Relaxed structures: AlGaO3

Biaxial strain was applied to AlGaO3 in the (0001) plane. Positive strain is tensile. The atoms and the rest of the lattice relaxed, so that the only stress is the imposed one.

AlGaO3 (R-3), -3% biaxial strain in the (0001) plane, relaxed in PBEsol (VASP):
{"group": "R-3", "cell": {"a": 4.74, "c": 13.519}, "sites": [["Al", "6c", 0, 0, 0.1526], ["Ga", "6c", 0, 0, 0.3569], ["O", "18f", 0.0113, 0.3117, 0.7529]]}

AlGaO3 (R-3), -1.5% biaxial strain in the (0001) plane, relaxed in PBEsol (VASP):
{"group": "R-3", "cell": {"a": 4.813, "c": 13.386}, "sites": [["Al", "6c", 0, 0, 0.1517], ["Ga", "6c", 0, 0, 0.358], ["O", "18f", 0.0108, 0.3106, 0.7529]]}

AlGaO3 (R-3), +1.5% biaxial strain in the (0001) plane, relaxed in PBEsol (VASP):
{"group": "R-3", "cell": {"a": 4.96, "c": 13.136}, "sites": [["Al", "6c", 0, 0, 0.1502], ["Ga", "6c", 0, 0, 0.3601], ["O", "18f", 0.0097, 0.701, 0.7528]]}

AlGaO3 (R-3), +3% biaxial strain in the (0001) plane, relaxed in PBEsol (VASP):
{"group": "R-3", "cell": {"a": 5.033, "c": 13.019}, "sites": [["Al", "6c", 0, 0, 0.1496], ["Ga", "6c", 0, 0, 0.361], ["O", "18f", 0.0091, 0.308, 0.7528]]}

AlGaO3 (R-3), +3% biaxial strain in the (0001) plane, other dimensions held, relaxed in PBEsol (VASP):
{"group": "R-3", "cell": {"a": 5.033, "c": 13.259}, "sites": [["Al", "6c", 0, 0, 0.1503], ["Ga", "6c", 0, 0, 0.3605], ["O", "18f", 0.0091, 0.3081, 0.753]]}
